Relaxed structures: BaCl2

One point defect at a time was put into BaCl2: Cl vacancy (3-fold site); Ba vacancy. The perfect cell has 24 atoms. Its lattice was held, and the atoms relaxed.

A neutral Cl vacancy (3-fold site) in BaCl2 (Pnma), 24-atom cell, spin-polarized, relaxed in PBEsol (VASP):
23
Lattice="4.675 0 -7.7613 4.675 0 7.7613 -4.675 -9.3312 0" pbc="T T T"
Cl -1.14 -8.666 -5.028
Cl 3.512 -3.075 -4.085
Cl 1.169 -6.25 -3.64
Cl 5.844 -0.668 -2.784
Ba -1.147 -8.241 -1.954
Ba 3.484 -8.241 -1.954
Ba 1.169 -3.573 -1.953
Ba 5.844 -3.576 -1.935
Cl -1.182 -5.341 -1.085
Cl 3.52 -5.341 -1.085
Cl 3.504 -1.585 -0.233
Cl 8.183 -1.585 -0.233
Cl 1.169 -7.753 0.21
Cl 1.169 -4.011 1.096
Cl 5.844 -4.008 1.129
Ba 1.169 -1.112 1.919
Ba 5.844 -1.076 1.916
Ba -1.154 -5.737 1.981
Ba 3.492 -5.737 1.981
Cl -1.197 -8.666 2.733
Cl 3.5 -3.075 3.676
Cl 1.169 -6.27 4.122
Cl 5.844 -0.643 4.978

A neutral Ba vacancy in BaCl2 (Pnma), 24-atom cell, relaxed in PBEsol (VASP):
23
Lattice="4.675 0 -7.7613 4.675 0 7.7613 -4.675 -9.3312 0" pbc="T T T"
Cl -1.264 -8.954 -4.807
Cl 3.767 -3.216 -3.938
Cl 1.169 -6.423 -3.562
Cl 5.844 -0.531 -2.709
Ba 1.169 -3.597 -2.094
Ba -1.134 -8.126 -1.749
Ba 3.472 -8.126 -1.749
Ba 5.844 -3.378 -1.584
Cl -1.21 -5.254 -0.976
Cl 3.548 -5.254 -0.976
Cl 3.035 -1.575 -0.602
Cl 1.169 -7.557 0.191
Cl -3.506 -7.82 0.485
Cl 1.169 -4.158 1.055
Cl 5.844 -3.988 1.449
Ba 1.169 -1.4 1.995
Ba -1.156 -5.771 2.066
Ba 3.493 -5.771 2.066
Cl 1.169 -9.239 2.983
Cl -1.073 -8.954 2.954
Cl 3.245 -3.216 3.823
Cl 1.169 -6.32 4.355
Cl 3.977 -1.575 7.159
